Relaxed structures: HfZrSnSe6

In HfZrSnSe6, one Se atom in 24 (site 6 of 6) was replaced by As, Te or Bi. All runs used one cell of 36 atoms, in which the atoms and the lattice relaxed.

As substituting for Se (site 6 of 6) in HfZrSnSe6 (P3m1), 1 in 24, spin-polarized, relaxed in PBE+D3(BJ) (GPAW):
{"group": "P3m1", "cell": {"a": 7.523, "c": 17.969}, "sites": [["As", "1a", 0, 0, 0.7572], ["Hf", "1b", "1/3", "2/3", 0.6684], ["Hf", "3d", 0.3289, 0.1644, 0.6691], ["Se", "1a", 0, 0, 0.0872], ["Se", "1a", 0, 0, 0.4226], ["Se", "1c", "2/3", "1/3", 0.2432], ["Se", "1c", "2/3", "1/3", 0.5823], ["Se", "1c", "2/3", "1/3", 0.9112], ["Se", "3d", 0.0015, 0.5008, 0.7554], ["Se", "3d", 0.0024, 0.5012, 0.0861], ["Se", "3d", 0.1648, 0.3296, 0.9099], ["Se", "3d", 0.167, 0.334, 0.2434], ["Se", "3d", 0.1674, 0.3348, 0.5805], ["Se", "3d", 0.5004, 0.0008, 0.4229], ["Sn", "1b", "1/3", "2/3", 0.3337], ["Sn", "3d", 0.3333, 0.1667, 0.3331], ["Zr", "1b", "1/3", "2/3", 0.9963], ["Zr", "3d", 0.3334, 0.1667, 0.9989]]}

Te substituting for Se (site 6 of 6) in HfZrSnSe6 (P3m1), 1 in 24, relaxed in PBE+D3(BJ) (GPAW):
{"group": "P3m1", "cell": {"a": 7.546, "c": 18.249}, "sites": [["Hf", "1b", "1/3", "2/3", 0.6657], ["Hf", "3d", 0.3373, 0.1686, 0.6643], ["Se", "1a", 0, 0, 0.0874], ["Se", "1a", 0, 0, 0.4205], ["Se", "1c", "2/3", "1/3", 0.2443], ["Se", "1c", "2/3", "1/3", 0.5784], ["Se", "1c", "2/3", "1/3", 0.9142], ["Se", "3d", 0.0004, 0.5002, 0.4205], ["Se", "3d", 0.0005, 0.5003, 0.7509], ["Se", "3d", 0.166, 0.332, 0.5798], ["Se", "3d", 0.1665, 0.3329, 0.2441], ["Se", "3d", 0.1673, 0.3345, 0.9152], ["Se", "3d", 0.5004, 0.0008, 0.0882], ["Sn", "1b", "1/3", "2/3", 0.332], ["Sn", "3d", 0.3333, 0.1666, 0.3324], ["Te", "1a", 0, 0, 0.7653], ["Zr", "1b", "1/3", "2/3", 0.0017], ["Zr", "3d", 0.3339, 0.1669, 0.0014]]}

Bi substituting for Se (site 6 of 6) in HfZrSnSe6 (P3m1), 1 in 24, spin-polarized, relaxed in PBE+D3(BJ) (GPAW):
{"group": "P3m1", "cell": {"a": 7.51, "c": 18.348}, "sites": [["Bi", "1a", 0, 0, 0.7755], ["Hf", "1b", "1/3", "2/3", 0.6663], ["Hf", "3d", 0.3378, 0.1689, 0.6614], ["Se", "1a", 0, 0, 0.0887], ["Se", "1a", 0, 0, 0.4198], ["Se", "1c", "2/3", "1/3", 0.2437], ["Se", "1c", "2/3", "1/3", 0.5762], ["Se", "1c", "2/3", "1/3", 0.9154], ["Se", "3d", 0.0003, 0.5002, 0.4197], ["Se", "3d", 0.0016, 0.5008, 0.0891], ["Se", "3d", 0.1659, 0.3317, 0.9156], ["Se", "3d", 0.1662, 0.3325, 0.2436], ["Se", "3d", 0.1675, 0.3349, 0.5788], ["Se", "3d", 0.5006, 0.0012, 0.7511], ["Sn", "1b", "1/3", "2/3", 0.3311], ["Sn", "3d", 0.3333, 0.1666, 0.3317], ["Zr", "1b", "1/3", "2/3", 0.0007], ["Zr", "3d", 0.3347, 0.1674, 0.0033]]}
